Relaxed structures: CaLa2Te3

One point defect at a time was put into CaLa2Te3: La-on-Ca antisite; La interstitial. The perfect cell has 24 atoms. Its lattice was held, and the atoms relaxed.

CaLa2Te3 (P-3m1), relaxed in PBEsol:
{"group": "P-3m1", "cell": {"a": 4.487, "c": 11.057}, "sites": [["Ca", "1a", 0, 0, 0], ["La", "2d", "1/3", "2/3", 0.6628], ["Te", "1b", 0, 0, 0.5], ["Te", "2d", "1/3", "2/3", 0.16]]}

CaLa2Te3 (P-3m1), relaxed in r2SCAN+SOC:
{"group": "P-3m1", "cell": {"a": 4.562, "c": 11.223}, "sites": [["Ca", "1a", 0, 0, 0], ["La", "2d", "1/3", "2/3", 0.6602], ["Te", "1b", 0, 0, 0.5], ["Te", "2d", "1/3", "2/3", 0.1602]]}

A neutral La-on-Ca antisite in CaLa2Te3 (P-3m1), 24-atom cell, relaxed in r2SCAN:
{"group": "P-3m1", "cell": {"a": 9.123, "c": 11.227}, "sites": [["Ca", "3e", 0, 0.5, 0], ["La", "1a", 0, 0, 0], ["La", "2d", "1/3", "2/3", 0.6614], ["La", "6i", 0.1637, 0.3274, 0.337], ["Te", "1b", 0, 0, 0.5], ["Te", "2d", "1/3", "2/3", 0.1618], ["Te", "3f", 0, 0.5, 0.5], ["Te", "6i", 0.1699, 0.3398, 0.8392]]}

A neutral La-on-Ca antisite in CaLa2Te3 (P-3m1), 24-atom cell, relaxed in PBEsol:
{"group": "P-3m1", "cell": {"a": 8.974, "c": 11.057}, "sites": [["Ca", "3e", 0, 0.5, 0], ["La", "1a", 0, 0, 0], ["La", "2d", "1/3", "2/3", 0.6624], ["La", "6i", 0.1648, 0.3295, 0.3354], ["Te", "1b", 0, 0, 0.5], ["Te", "2d", "1/3", "2/3", 0.1609], ["Te", "3f", 0, 0.5, 0.5], ["Te", "6i", 0.1698, 0.3397, 0.8389]]}

A neutral La-on-Ca antisite in CaLa2Te3 (P-3m1), 24-atom cell, relaxed in r2SCAN+SOC:
{"group": "P-3m1", "cell": {"a": 9.123, "c": 11.223}, "sites": [["Ca", "3e", 0, 0.5, 0], ["La", "1a", 0, 0, 0], ["La", "2d", "1/3", "2/3", 0.6614], ["La", "6i", 0.1635, 0.327, 0.337], ["Te", "1b", 0, 0, 0.5], ["Te", "2d", "1/3", "2/3", 0.162], ["Te", "3f", 0, 0.5, 0.5], ["Te", "6i", 0.1699, 0.3399, 0.8392]]}

A neutral La interstitial in CaLa2Te3 (P-3m1), 24-atom cell, relaxed in r2SCAN:
{"group": "P3m1", "cell": {"a": 9.123, "c": 11.227}, "sites": [["Ca", "1a", 0, 0, 0.7692], ["Ca", "3d", 0.0032, 0.5016, 0.0142], ["La", "1a", 0, 0, 0.0539], ["La", "1b", "1/3", "2/3", 0.6713], ["La", "1c", "2/3", "1/3", 0.3578], ["La", "3d", 0.1578, 0.3156, 0.3349], ["La", "3d", 0.3817, 0.1909, 0.6611], ["Te", "1a", 0, 0, 0.5137], ["Te", "1b", "1/3", "2/3", 0.1732], ["Te", "1c", "2/3", "1/3", 0.8646], ["Te", "3d", 0.0184, 0.5092, 0.496], ["Te", "3d", 0.1731, 0.3461, 0.8532], ["Te", "3d", 0.3575, 0.1787, 0.1726]]}

A neutral La interstitial in CaLa2Te3 (P-3m1), 24-atom cell, relaxed in PBEsol:
{"group": "P3m1", "cell": {"a": 8.974, "c": 11.057}, "sites": [["Ca", "1a", 0, 0, 0.7663], ["Ca", "3d", 0.0036, 0.5018, 0.0145], ["La", "1a", 0, 0, 0.0487], ["La", "1b", "1/3", "2/3", 0.6723], ["La", "1c", "2/3", "1/3", 0.3563], ["La", "3d", 0.1602, 0.3204, 0.3345], ["La", "3d", 0.3792, 0.1896, 0.6635], ["Te", "1a", 0, 0, 0.5098], ["Te", "1b", "1/3", "2/3", 0.1726], ["Te", "1c", "2/3", "1/3", 0.8661], ["Te", "3d", 0.0173, 0.5086, 0.4972], ["Te", "3d", 0.1732, 0.3465, 0.8532], ["Te", "3d", 0.3561, 0.178, 0.1731]]}

A neutral La interstitial in CaLa2Te3 (P-3m1), 24-atom cell, relaxed in r2SCAN+SOC:
{"group": "P3m1", "cell": {"a": 9.123, "c": 11.223}, "sites": [["Ca", "1a", 0, 0, 0.7696], ["Ca", "3d", 0.0033, 0.5016, 0.0142], ["La", "1a", 0, 0, 0.0543], ["La", "1b", "1/3", "2/3", 0.6713], ["La", "1c", "2/3", "1/3", 0.358], ["La", "3d", 0.1576, 0.3151, 0.335], ["La", "3d", 0.3816, 0.1908, 0.6609], ["Te", "1a", 0, 0, 0.514], ["Te", "1b", "1/3", "2/3", 0.1734], ["Te", "1c", "2/3", "1/3", 0.8644], ["Te", "3d", 0.0186, 0.5093, 0.4959], ["Te", "3d", 0.1731, 0.3462, 0.8533], ["Te", "3d", 0.3578, 0.1789, 0.1726]]}
